Crystal record: SnMgSiGeN4 (Cm)

SnMgSiGeN4 was modelled from SnZnGe2N4 (Cm; itself made from SnGeN2 by substitution) by replacing Zn by Mg, then making a 1 + 1 superlattice of Ge and Si (100) planes (on the ordered crystal's own axes).

We optimised the atoms and lattice with plane-wave r2SCAN in VASP, keeping the symmetry. We then ran the hybrid HSE06@PBE (GPAW) on the result. For comparison we relaxed it with PBEsol (VASP).

Computing times, on virtual CPUs of a shared Intel Xeon server
Method | k-points | One run
r2SCAN (VASP) | 6×6×6 | not given
r2SCAN (GPAW) | 6×6×6 | 4.6 min on 8 CPUs
PBEsol (VASP) | 6×6×6 | not given
GLLB-SC (GPAW) | 6×6×6 | 2.3 min on 2 CPUs
HSE06@PBE (GPAW) | 3×3×3 | 94 s on 2 CPUs
One run is the wall time to compute the 8-atom cell from scratch, at fixed geometry with those k-points, plus any analysis of its bands, orbitals and charges, which differs between methods.

A machine-learned potential finds that this structure, once disturbed, distorts and gains at least 14 meV per atom.

The crystal is monoclinic (Cm). Its primitive cell in POSCAR format:
SnMgSiGeN4
1.0
0 5.0173 -0.006
2.7451 -2.4022 3.6745
2.7451 2.4022 -3.6745
N Mg Si Ge Sn
4 1 1 1 1
Direct
0.0492 0.3843 0.6157
0.7342 0.5932 0.4068
0.4039 0.0079 0.4903
0.4039 0.5097 0.9921
0.5882 0.1528 0.8472
0.3804 0.3751 0.6249
0.1199 0.6143 0.3857
0.8203 0.8626 0.1374

Band gap (eV): r2SCAN gives 1.33, HSE06@PBE gives 1.73, PBEsol gives 0.91
Formation energy (eV/atom): r2SCAN gives −0.520, PBEsol gives −0.511
Volume per atom (Å³): r2SCAN gives 12.64, PBEsol gives 12.58
Harmonic-mean electron mass (m_e): r2SCAN gives 0.602, PBEsol gives 0.578

In r2SCAN the gap is indirect. In GPAW, r2SCAN gives a formation energy of −0.458 eV/atom. GLLB-SC in the program GPAW disagrees on the band gap, giving 2.57 eV.

At 0 K, the machine-learned potential PET-OMAD-S finds it unstable, with imaginary vibration at the zone centre (down to 135i cm⁻¹).